Relaxed structures: Fe3Ge

A uniaxial stress strained Fe3Ge along [111]. Positive strain is tensile. The atoms and the rest of the lattice relaxed, so that the only stress is the imposed one.

Fe3Ge (Fm-3m), spin-polarized, relaxed in optB88-vdW (VASP):
{"group": "Fm-3m", "cell": {"a": 5.715}, "sites": [["Fe", "4a", 0, 0, 0], ["Fe", "8c", 0.25, 0.25, 0.25], ["Ge", "4b", 0, 0, 0.5]]}

Fe3Ge (Fm-3m), spin-polarized, relaxed in BEEF-vdW (VASP):
{"group": "Fm-3m", "cell": {"a": 5.748}, "sites": [["Fe", "4a", 0, 0, 0], ["Fe", "8c", 0.25, 0.25, 0.25], ["Ge", "4b", 0, 0, 0.5]]}

Fe3Ge (Fm-3m), -2.4% uniaxial strain along [111], spin-polarized, relaxed in r2SCAN (our DFT code):
{"group": "R-3m", "cell": {"a": 4.098, "c": 9.724}, "sites": [["Fe", "3a", 0, 0, 0], ["Fe", "6c", 0, 0, 0.2504], ["Ge", "3b", 0, 0, 0.5]]}

Fe3Ge (Fm-3m), -2.4% uniaxial strain along [111], spin-polarized, relaxed in PBEsol (our DFT code):
{"group": "R-3m", "cell": {"a": 4.004, "c": 9.52}, "sites": [["Fe", "3a", 0, 0, 0], ["Fe", "6c", 0, 0, 0.25], ["Ge", "3b", 0, 0, 0.5]]}

Fe3Ge (Fm-3m), -2.4% uniaxial strain along [111], spin-polarized, relaxed in optB88-vdW (VASP):
{"group": "R-3m", "cell": {"a": 4.065, "c": 9.661}, "sites": [["Fe", "3a", 0, 0, 0], ["Fe", "6c", 0, 0, 0.2501], ["Ge", "3b", 0, 0, 0.5]]}

Fe3Ge (Fm-3m), -2.4% uniaxial strain along [111], spin-polarized, relaxed in BEEF-vdW (VASP):
{"group": "R-3m", "cell": {"a": 4.082, "c": 9.717}, "sites": [["Fe", "3a", 0, 0, 0], ["Fe", "6c", 0, 0, 0.2501], ["Ge", "3b", 0, 0, 0.5]]}

Fe3Ge (Fm-3m), -2.4% uniaxial strain along [111], spin-polarized, relaxed in r2SCAN+rVV10 (our DFT code):
{"group": "R-3m", "cell": {"a": 4.08, "c": 9.688}, "sites": [["Fe", "3a", 0, 0, 0], ["Fe", "6c", 0, 0, 0.2503], ["Ge", "3b", 0, 0, 0.5]]}

Fe3Ge (Fm-3m), -2.4% uniaxial strain along [111], spin-polarized, relaxed in HSE06 (our DFT code):
{"group": "R-3m", "cell": {"a": 4.217, "c": 9.925}, "sites": [["Fe", "3a", 0, 0, 0], ["Fe", "6c", 0, 0, 0.2494], ["Ge", "3b", 0, 0, 0.5]]}

Fe3Ge (Fm-3m), -1.2% uniaxial strain along [111], spin-polarized, relaxed in r2SCAN (our DFT code):
{"group": "R-3m", "cell": {"a": 4.082, "c": 9.843}, "sites": [["Fe", "3a", 0, 0, 0], ["Fe", "6c", 0, 0, 0.2502], ["Ge", "3b", 0, 0, 0.5]]}

Fe3Ge (Fm-3m), -1.2% uniaxial strain along [111], spin-polarized, relaxed in PBEsol (our DFT code):
{"group": "R-3m", "cell": {"a": 3.993, "c": 9.637}, "sites": [["Fe", "3a", 0, 0, 0], ["Fe", "6c", 0, 0, 0.25], ["Ge", "3b", 0, 0, 0.5]]}

Fe3Ge (Fm-3m), -1.2% uniaxial strain along [111], spin-polarized, relaxed in optB88-vdW (VASP):
{"group": "R-3m", "cell": {"a": 4.053, "c": 9.779}, "sites": [["Fe", "3a", 0, 0, 0], ["Fe", "6c", 0, 0, 0.25], ["Ge", "3b", 0, 0, 0.5]]}

Fe3Ge (Fm-3m), -1.2% uniaxial strain along [111], spin-polarized, relaxed in BEEF-vdW (VASP):
{"group": "R-3m", "cell": {"a": 4.074, "c": 9.837}, "sites": [["Fe", "3a", 0, 0, 0], ["Fe", "6c", 0, 0, 0.2501], ["Ge", "3b", 0, 0, 0.5]]}

Fe3Ge (Fm-3m), -1.2% uniaxial strain along [111], spin-polarized, relaxed in r2SCAN+rVV10 (our DFT code):
{"group": "R-3m", "cell": {"a": 4.065, "c": 9.807}, "sites": [["Fe", "3a", 0, 0, 0], ["Fe", "6c", 0, 0, 0.2502], ["Ge", "3b", 0, 0, 0.5]]}

Fe3Ge (Fm-3m), -1.2% uniaxial strain along [111], spin-polarized, relaxed in HSE06 (our DFT code):
{"group": "R-3m", "cell": {"a": 4.212, "c": 10.047}, "sites": [["Fe", "3a", 0, 0, 0], ["Fe", "6c", 0, 0, 0.2486], ["Ge", "3b", 0, 0, 0.5]]}

Fe3Ge (Fm-3m), +1.2% uniaxial strain along [111], spin-polarized, relaxed in r2SCAN (our DFT code):
{"group": "R-3m", "cell": {"a": 4.055, "c": 10.083}, "sites": [["Fe", "3a", 0, 0, 0], ["Fe", "6c", 0, 0, 0.2498], ["Ge", "3b", 0, 0, 0.5]]}

Fe3Ge (Fm-3m), +1.2% uniaxial strain along [111], spin-polarized, relaxed in PBEsol (our DFT code):
{"group": "R-3m", "cell": {"a": 3.971, "c": 9.871}, "sites": [["Fe", "3a", 0, 0, 0], ["Fe", "6c", 0, 0, 0.25], ["Ge", "3b", 0, 0, 0.5]]}

Fe3Ge (Fm-3m), +1.2% uniaxial strain along [111], spin-polarized, relaxed in optB88-vdW (VASP):
{"group": "R-3m", "cell": {"a": 4.03, "c": 10.017}, "sites": [["Fe", "3a", 0, 0, 0], ["Fe", "6c", 0, 0, 0.2499], ["Ge", "3b", 0, 0, 0.5]]}

Fe3Ge (Fm-3m), +1.2% uniaxial strain along [111], spin-polarized, relaxed in BEEF-vdW (VASP):
{"group": "R-3m", "cell": {"a": 4.056, "c": 10.076}, "sites": [["Fe", "3a", 0, 0, 0], ["Fe", "6c", 0, 0, 0.2499], ["Ge", "3b", 0, 0, 0.5]]}

Fe3Ge (Fm-3m), +1.2% uniaxial strain along [111], spin-polarized, relaxed in r2SCAN+rVV10 (our DFT code):
{"group": "R-3m", "cell": {"a": 4.04, "c": 10.045}, "sites": [["Fe", "3a", 0, 0, 0], ["Fe", "6c", 0, 0, 0.2498], ["Ge", "3b", 0, 0, 0.5]]}

Fe3Ge (Fm-3m), +1.2% uniaxial strain along [111], spin-polarized, relaxed in HSE06 (our DFT code):
{"group": "R-3m", "cell": {"a": 4.124, "c": 10.291}, "sites": [["Fe", "3a", 0, 0, 0], ["Fe", "6c", 0, 0, 0.2487], ["Ge", "3b", 0, 0, 0.5]]}

Fe3Ge (Fm-3m), +2.4% uniaxial strain along [111], spin-polarized, relaxed in r2SCAN (our DFT code):
{"group": "R-3m", "cell": {"a": 4.044, "c": 10.202}, "sites": [["Fe", "3a", 0, 0, 0], ["Fe", "6c", 0, 0, 0.2496], ["Ge", "3b", 0, 0, 0.5]]}

Fe3Ge (Fm-3m), +2.4% uniaxial strain along [111], spin-polarized, relaxed in PBEsol (our DFT code):
{"group": "R-3m", "cell": {"a": 3.96, "c": 9.988}, "sites": [["Fe", "3a", 0, 0, 0], ["Fe", "6c", 0, 0, 0.2499], ["Ge", "3b", 0, 0, 0.5]]}

Fe3Ge (Fm-3m), +2.4% uniaxial strain along [111], spin-polarized, relaxed in optB88-vdW (VASP):
{"group": "R-3m", "cell": {"a": 4.018, "c": 10.136}, "sites": [["Fe", "3a", 0, 0, 0], ["Fe", "6c", 0, 0, 0.2499], ["Ge", "3b", 0, 0, 0.5]]}

Fe3Ge (Fm-3m), +2.4% uniaxial strain along [111], spin-polarized, relaxed in BEEF-vdW (VASP):
{"group": "R-3m", "cell": {"a": 4.046, "c": 10.195}, "sites": [["Fe", "3a", 0, 0, 0], ["Fe", "6c", 0, 0, 0.2498], ["Ge", "3b", 0, 0, 0.5]]}

Fe3Ge (Fm-3m), +2.4% uniaxial strain along [111], spin-polarized, relaxed in r2SCAN+rVV10 (our DFT code):
{"group": "R-3m", "cell": {"a": 4.03, "c": 10.164}, "sites": [["Fe", "3a", 0, 0, 0], ["Fe", "6c", 0, 0, 0.2497], ["Ge", "3b", 0, 0, 0.5]]}

Fe3Ge (Fm-3m), +2.4% uniaxial strain along [111], spin-polarized, relaxed in HSE06 (our DFT code):
{"group": "R-3m", "cell": {"a": 4.114, "c": 10.413}, "sites": [["Fe", "3a", 0, 0, 0], ["Fe", "6c", 0, 0, 0.2489], ["Ge", "3b", 0, 0, 0.5]]}

Fe3Ge (Fm-3m), +2.4% uniaxial strain along [111], other dimensions held, spin-polarized, relaxed in r2SCAN (our DFT code):
{"group": "R-3m", "cell": {"a": 4.067, "c": 10.202}, "sites": [["Fe", "3a", 0, 0, 0], ["Fe", "6c", 0, 0, 0.2496], ["Ge", "3b", 0, 0, 0.5]]}

Fe3Ge (Fm-3m), +2.4% uniaxial strain along [111], other dimensions held, spin-polarized, relaxed in PBEsol (our DFT code):
{"group": "R-3m", "cell": {"a": 3.982, "c": 9.988}, "sites": [["Fe", "3a", 0, 0, 0], ["Fe", "6c", 0, 0, 0.2499], ["Ge", "3b", 0, 0, 0.5]]}

Fe3Ge (Fm-3m), +2.4% uniaxial strain along [111], other dimensions held, spin-polarized, relaxed in optB88-vdW (VASP):
{"group": "R-3m", "cell": {"a": 4.041, "c": 10.136}, "sites": [["Fe", "3a", 0, 0, 0], ["Fe", "6c", 0, 0, 0.2499], ["Ge", "3b", 0, 0, 0.5]]}

Fe3Ge (Fm-3m), +2.4% uniaxial strain along [111], other dimensions held, spin-polarized, relaxed in BEEF-vdW (VASP):
{"group": "R-3m", "cell": {"a": 4.065, "c": 10.195}, "sites": [["Fe", "3a", 0, 0, 0], ["Fe", "6c", 0, 0, 0.2498], ["Ge", "3b", 0, 0, 0.5]]}

Fe3Ge (Fm-3m), +2.4% uniaxial strain along [111], other dimensions held, spin-polarized, relaxed in r2SCAN+rVV10 (our DFT code):
{"group": "R-3m", "cell": {"a": 4.052, "c": 10.164}, "sites": [["Fe", "3a", 0, 0, 0], ["Fe", "6c", 0, 0, 0.2497], ["Ge", "3b", 0, 0, 0.5]]}

Fe3Ge (Fm-3m), +2.4% uniaxial strain along [111], other dimensions held, spin-polarized, relaxed in HSE06 (our DFT code):
{"group": "R-3m", "cell": {"a": 4.151, "c": 10.413}, "sites": [["Fe", "3a", 0, 0, 0], ["Fe", "6c", 0, 0, 0.2488], ["Ge", "3b", 0, 0, 0.5]]}
